LuTiNO2 (Imma)

The starting structure is that of LaTiNO2 (Imma), with La replaced by Lu.

How was it computed?
We optimised the atoms and lattice with plane-wave r2SCAN in VASP, keeping the symmetry. We then ran the hybrid HSE06 (VASP) on the result. For comparison we relaxed it with PBEsol (VASP).

Computing times, on virtual CPUs of a shared Intel Xeon server
Method | k-points | One run
r2SCAN (VASP) | 7×7×7 | 3.8 min on 4 CPUs
PBEsol (VASP) | 7×7×7 | 2.9 min on 2 CPUs
mBJ (VASP) | 7×7×7 | 23 min on 2 CPUs
TASK (VASP) | 7×7×7 | 26 min on 2 CPUs
HSE06 (VASP) | 3×3×3 | 13 min on 16 CPUs
B1WC (VASP) | 3×3×3 | 12 min on 16 CPUs
One run is the wall time to compute the 10-atom cell from scratch, at fixed geometry with those k-points, plus any analysis of its bands, orbitals and charges, which differs between methods. Semilocal runs correct the energies, forces and stresses of HSE06 (VASP) and B1WC (VASP) for a coarse k-mesh, and a single run's time leaves them out.

A machine-learned potential finds that this structure, once disturbed, distorts and gains at least 44 meV per atom. Optical values are for the mean permittivity over polarisations, from direct transitions, broadened by 0.1 eV or more, and lack excitons, local fields and phonons. They have a k-mesh of their own (10×10×10), which can leave them a few per cent off. For HSE06 they come from the transitions of r2SCAN, all moved by the difference between the direct gaps, which can jump by a few tenths of an eV where that gap changes its k-point or its bands. The onset of absorption is not the band gap. In tests on known crystals, it was typically 23% too low in PBEsol and 8% too low in r2SCAN, but 9% too high with the hybrid HSE06. In tests on transparent crystals, the index at 589 nm was typically 11% too high in PBEsol and 6% too high in r2SCAN, and 3 or 4% off with the hybrid HSE06. The HSE06 k-mesh is coarse, which can put its gap about 0.05 eV off.

Where are the atoms?
{"space_group": "Imma (No. 74)", "abc_angstrom": [5.367, 7.734, 5.409], "angles": [90, 90, 90], "sites": [["N", "4e", 0, 0.25, 0.3908], ["O", "8g", 0.25, 0.0653, 0.75], ["Ti", "4b", 0, 0, 0.5], ["Lu", "4e", 0, 0.75, 0.0213]]}

Lu has 1 N at 2.23 and 4 O at 2.32 Å; Ti has 2 N at 2.02 and 4 O at 1.97 Å.

What is known of its stability?
At 0 K, the machine-learned potential MACE-MPA-0 finds it unstable against strain.

What does the calculation predict?
Property | Method and value
Band gap (eV) | r2SCAN gives 0.64, HSE06 gives 1.37, PBEsol gives 0.30
Formation energy (eV/atom) | r2SCAN gives −2.870, PBEsol gives −2.674
Volume per atom (Å³) | r2SCAN gives 11.23, PBEsol gives 11.06
Onset of strong absorption (10 per μm), in eV | r2SCAN gives 1.96, HSE06 gives 2.59, PBEsol gives 1.64
Reflectance at 589 nm (%) | r2SCAN gives 30.3, HSE06 gives 25.8, PBEsol gives 30.6
Refractive index at 589 nm | r2SCAN gives 3.29, HSE06 gives 3.05, PBEsol gives 3.26

In r2SCAN the gap is direct; the valence edge is mainly N p; the conduction edge is mainly Ti d.